Relaxed structures: TeO2

Films of TeO2 with (010) faces were cut to different thicknesses. Each has the bulk's composition, and bare surfaces. The in-plane lattice was held at the bulk's, and all atoms relaxed.

TeO2 (P212121), relaxed in PBEsol (VASP):
{"group": "P2_12_12_1", "cell": {"a": 4.259, "b": 4.932, "c": 8.533}, "sites": [["O", "4a", 0.1841, 0.7716, 0.2863], ["O", "4a", 0.2214, 0.6413, 0.9595], ["Te", "4a", 0.1421, 0.974, 0.1013]]}

The (010) surface of TeO2 (P212121), 4.9 Å film, relaxed in PBEsol (VASP):
12
Lattice="8.5325 0 0 0 4.2588 0 0 0 17.6747" pbc="T T F"
Te 0.724 1.432 6.683
O 0.345 3.322 7.056
O 2.484 1.388 7.268
O 6.137 3.37 7.994
O 8.217 1.173 8.277
Te 3.424 2.829 8.776
Te 7.69 3.559 8.899
O 3.95 0.956 9.397
O 1.871 3.018 9.681
O 6.751 0.742 10.406
O 4.612 3.066 10.618
Te 4.99 0.698 10.992

The (010) surface of TeO2 (P212121), 7.4 Å film, relaxed in PBEsol (VASP):
18
Lattice="8.5325 0 0 0 4.2588 0 0 0 20.14" pbc="T T F"
Te 0.651 1.458 6.696
O 0.204 3.325 7.048
O 2.335 1.386 7.458
O 5.838 3.392 7.928
O 7.993 1.179 8.192
Te 3.533 2.797 8.91
Te 7.385 3.643 8.86
O 3.926 0.971 9.519
O 1.907 2.939 9.907
O 6.625 0.809 10.233
O 4.607 3.101 10.621
Te 4.999 0.667 11.23
Te 1.148 1.513 11.28
O 0.54 3.308 11.948
O 2.694 1.263 12.212
O 6.197 3.516 12.682
O 8.328 1.195 13.092
Te 7.882 3.588 13.444

The (010) surface of TeO2 (P212121), 9.9 Å film, relaxed in PBEsol (VASP):
24
Lattice="8.5325 0 0 0 4.2588 0 0 0 22.6053" pbc="T T F"
Te 0.765 1.374 6.644
O 0.295 3.249 6.984
O 2.412 1.312 7.466
O 5.933 3.328 7.883
O 8.073 1.104 8.115
Te 7.503 3.541 8.765
Te 3.569 2.714 8.987
O 3.989 0.902 9.583
O 1.959 2.896 9.978
O 6.778 0.748 10.204
O 4.706 3.032 10.649
Te 5.214 0.558 11.244
Te 0.948 1.571 11.361
O 0.44 3.356 11.956
O 2.512 1.381 12.402
O 6.225 3.492 12.627
O 8.255 1.227 13.022
Te 7.835 3.674 13.619
Te 3.236 2.847 13.841
O 3.807 1.026 14.491
O 1.667 3.06 14.722
O 6.678 0.817 15.139
O 4.561 3.139 15.621
Te 5.031 0.756 15.961
